Relaxed structures: RhSe2

Films of RhSe2 with (001) faces were cut to different thicknesses. Each has the bulk's composition, and bare surfaces. The in-plane lattice was held at the bulk's, and all atoms relaxed.

The (001) surface of RhSe2 (Pa-3), 6.1 Å film, relaxed in PBE (Quantum ESPRESSO):
12
Lattice="6.0824 0 0 0 6.0824 0 0 0 17.5382" pbc="T T F"
Se 5.29 2.254 6.526
Se 3.833 5.295 6.526
Rh 6.017 0.044 7.373
Rh 3.106 3.086 7.373
Se 2.317 0.743 7.835
Se 0.725 3.784 7.835
Se 5.358 0.743 9.703
Se 3.766 3.784 9.703
Rh 2.976 0.044 10.165
Rh 0.065 3.086 10.165
Se 2.249 2.254 11.012
Se 0.792 5.295 11.012

The (001) surface of RhSe2 (Pa-3), 9.1 Å film, relaxed in PBE (Quantum ESPRESSO):
18
Lattice="6.0824 0 0 0 6.0824 0 0 0 20.5864" pbc="T T F"
Se 5.289 2.107 6.513
Se 3.835 5.149 6.513
Rh 3.129 2.941 7.374
Rh 5.995 5.982 7.374
Se 2.323 0.596 7.85
Se 0.718 3.637 7.85
Se 5.356 0.712 9.6
Se 3.768 3.754 9.6
Rh 3.041 0 10.293
Rh 0 3.041 10.293
Se 2.314 2.329 10.986
Se 0.727 5.37 10.986
Se 5.364 2.445 12.736
Se 3.759 5.486 12.736
Rh 0.088 0.1 13.212
Rh 2.954 3.142 13.212
Se 2.248 0.934 14.073
Se 0.794 3.975 14.073

The (001) surface of RhSe2 (Pa-3), 12.2 Å film, relaxed in PBE (Quantum ESPRESSO):
24
Lattice="6.0824 0 0 0 6.0824 0 0 0 23.6346" pbc="T T F"
Se 5.291 2.19 6.506
Se 3.832 5.231 6.506
Rh 3.113 3.001 7.36
Rh 6.011 6.042 7.36
Se 2.333 0.675 7.847
Se 0.708 3.716 7.847
Se 5.352 0.796 9.582
Se 3.772 3.837 9.582
Rh 3.067 0.074 10.32
Rh 6.057 3.115 10.32
Se 2.307 2.388 11.029
Se 0.734 5.43 11.029
Se 5.348 2.388 12.606
Se 3.775 5.43 12.606
Rh 0.025 0.074 13.314
Rh 3.016 3.115 13.314
Se 2.311 0.796 14.052
Se 0.73 3.837 14.052
Se 5.374 0.675 15.788
Se 3.749 3.716 15.788
Rh 0.072 3.001 16.275
Rh 2.97 6.042 16.275
Se 2.25 2.19 17.128
Se 0.791 5.231 17.128
